MgTiPd2 (Cmmm)

This crystal was modelled from MgZrPd2 (P4/mmm) by rearranging the Mg and Zr atoms into a pattern of space group Cmmm, then replacing Zr by Ti.

Method
r2SCAN: meta-GGA DFT (VASP), gave the structure
PET-MAD-S 1.6: machine-learned potential, relaxed for itself

Computing times, on virtual CPUs of a shared AMD EPYC server
Method | k-points | One run
r2SCAN (VASP) | 7×7×13 | 3.6 min on 4 CPUs
TM (VASP) | 7×7×13 | 15 min on 2 CPUs
PET-MAD-S 1.6 | n/a | under 1 s on 1 CPU
One run is the wall time to compute the 8-atom cell from scratch, at fixed geometry with those k-points, plus any analysis of its bands, orbitals and charges, which differs between methods.

The density of states is a broadened average over interpolated bands, and can be 20% or more from the value at the Fermi level itself.

Properties
Property | Method and value
Formation energy (eV/atom) | r2SCAN gives −0.633, PET-MAD-S 1.6 gives −0.622
Volume per atom (Å³) | r2SCAN gives 15.84, PET-MAD-S 1.6 gives 15.95
Bulk modulus (GPa) | PET-MAD-S 1.6 gives 108
Density of states at E_F (states/eV per atom) | r2SCAN gives 0.68

It has no band gap in r2SCAN, and the states at the Fermi level are mainly Ti d and Pd d.

Stability
At 0 K, PET-MAD-S 1.6 finds no imaginary vibration in a supercell of 32 atoms.

Structure
Orthorhombic, Cmmm (No. 65), with a = 6.602 Å, b = 12.906 Å, c = 2.975 Å
Mg 4i (0, 0.1195, 0)
Ti 4i (0, 0.3697, 0)
Pd 4h (0.280, 0, 1/2), 4f (1/4, 1/4, 1/2)